Crystal record: RuPt4Ni3Si4 (Pm)

This crystal was modelled from CoPt4Ni3Si4 (Pm; itself made from Ni2Si by substitution) by replacing Co by Ru.

The geometry is from r2SCAN (VASP, 500 eV cutoff) under symmetry constraints. Values from the machine-learned potential SevenNet-0 follow a separate relaxation.

Computing times, on virtual CPUs of a shared Intel Xeon server
Method | k-points | One run
r2SCAN (VASP) | 6×9×5 | not given
r2SCAN (GPAW) | 6×9×5 | 18 min on 8 CPUs
SevenNet-0 | n/a | under 1 s on 1 CPU
One run is the wall time to compute the 12-atom cell from scratch, at fixed geometry with those k-points, plus any analysis of its bands, orbitals and charges, which differs between methods.

The properties listed below are for a state with no moment on Ni. The density of states is a broadened average over interpolated bands, and can be 20% or more from the value at the Fermi level itself.

Property | Method and value
Formation energy (eV/atom) | r2SCAN gives −0.614, SevenNet-0 gives −0.644
Volume per atom (Å³) | r2SCAN gives 12.89, SevenNet-0 gives 13.21
Bulk modulus (GPa) | SevenNet-0 gives 200
Density of states within 0.4 eV of E_F (states/eV per atom) | r2SCAN gives 0.31

It has no band gap in r2SCAN, and the states at the Fermi level are mainly Ni d, Ru d and Pt d.

At 0 K, SevenNet-0 finds no imaginary vibration in a supercell of 48 atoms.

The crystal is monoclinic, Pm (No. 6), with a = 5.837 Å, b = 3.725 Å, c = 7.118 Å, β = 91.5°. Its sites are Si 1a (0.254, 0, 0.372), 1b (0.767, 1/2, 0.645), 1a (0.746, 0, 0.112), 1b (0.252, 1/2, 0.870); Ru 1a (0.962, 0, 0.831); Ni 1a (0.360, 0, 0.060), 1b (0.635, 1/2, 0.944), 1b (0.150, 1/2, 0.563); Pt 1a (0.458, 0, 0.684), 1b (0.516, 1/2, 0.330), 1b (0.041, 1/2, 0.155), 1a (0.858, 0, 0.434).